Relaxed structures: MgZnAl4O8

Biaxial strain was applied to MgZnAl4O8 in the (001) plane. Positive strain is tensile. The atoms and the rest of the lattice relaxed, so that the only stress is the imposed one.

MgZnAl4O8 (F-43m), relaxed in PBEsol (GPAW):
{"group": "F-43m", "cell": {"a": 8.121}, "sites": [["Al", "16e", 0.1257, 0.1257, 0.8743], ["Mg", "4b", 0, 0, 0.5], ["O", "16e", 0.1113, 0.1113, 0.1113], ["O", "16e", 0.1385, 0.1385, 0.6385], ["Zn", "4c", 0.25, 0.25, 0.25]]}

MgZnAl4O8 (F-43m), +1.2% biaxial strain in the (001) plane, relaxed in PBEsol (GPAW):
{"group": "I-4m2", "cell": {"a": 5.813, "c": 8.009}, "sites": [["Al", "8i", 0, 0.2516, 0.1255], ["Mg", "2b", 0, 0, 0.5], ["O", "8i", 0, 0.2202, 0.8866], ["O", "8i", 0, 0.2793, 0.3636], ["Zn", "2d", 0, 0.5, 0.75]]}

MgZnAl4O8 (F-43m), +2.4% biaxial strain in the (001) plane, relaxed in PBEsol (GPAW):
{"group": "I-4m2", "cell": {"a": 5.882, "c": 7.898}, "sites": [["Al", "8i", 0, 0.2519, 0.1254], ["Mg", "2b", 0, 0, 0.5], ["O", "8i", 0, 0.2181, 0.8844], ["O", "8i", 0, 0.2815, 0.3657], ["Zn", "2d", 0, 0.5, 0.75]]}

MgZnAl4O8 (F-43m), +3.6% biaxial strain in the (001) plane, relaxed in PBEsol (GPAW):
{"group": "I-4m2", "cell": {"a": 5.951, "c": 7.788}, "sites": [["Al", "8i", 0, 0.2521, 0.1252], ["Mg", "2b", 0, 0, 0.5], ["O", "8i", 0, 0.216, 0.8822], ["O", "8i", 0, 0.2837, 0.3678], ["Zn", "2d", 0, 0.5, 0.75]]}

MgZnAl4O8 (F-43m), +3.6% biaxial strain in the (001) plane, other dimensions held, relaxed in PBEsol (GPAW):
{"group": "I-4m2", "cell": {"a": 5.951, "c": 8.124}, "sites": [["Al", "8i", 0, 0.2519, 0.1255], ["Mg", "2b", 0, 0, 0.5], ["O", "8i", 0, 0.2189, 0.887], ["O", "8i", 0, 0.281, 0.363], ["Zn", "2d", 0, 0.5, 0.75]]}
